Relaxed structures: HfTiSi4

In HfTiSi4, every Ti atom was replaced by Co or Nb. Each began in the structure of HfTiSi4, and the atoms and the lattice relaxed within its symmetry.

HfNbSi4 (Amm2), relaxed in PBEsol (VASP):
{"group": "Amm2", "cell": {"a": 3.617, "b": 3.597, "c": 14.083}, "sites": [["Hf", "2a", 0, 0, 0.8942], ["Nb", "2b", 0.5, 0, 0.1052], ["Si", "2a", 0, 0, 0.2472], ["Si", "2a", 0, 0, 0.5595], ["Si", "2b", 0.5, 0, 0.4464], ["Si", "2b", 0.5, 0, 0.7474]]}

HfCoSi4 (Amm2), held on the lattice of HfTiSi4, relaxed in PBEsol (VASP):
{"group": "Amm2", "cell": {"a": 3.598, "b": 3.585, "c": 13.879}, "sites": [["Co", "2b", 0.5, 0, 0.1159], ["Hf", "2a", 0, 0, 0.887], ["Si", "2a", 0, 0, 0.2312], ["Si", "2a", 0, 0, 0.5754], ["Si", "2b", 0.5, 0, 0.4575], ["Si", "2b", 0.5, 0, 0.733]]}
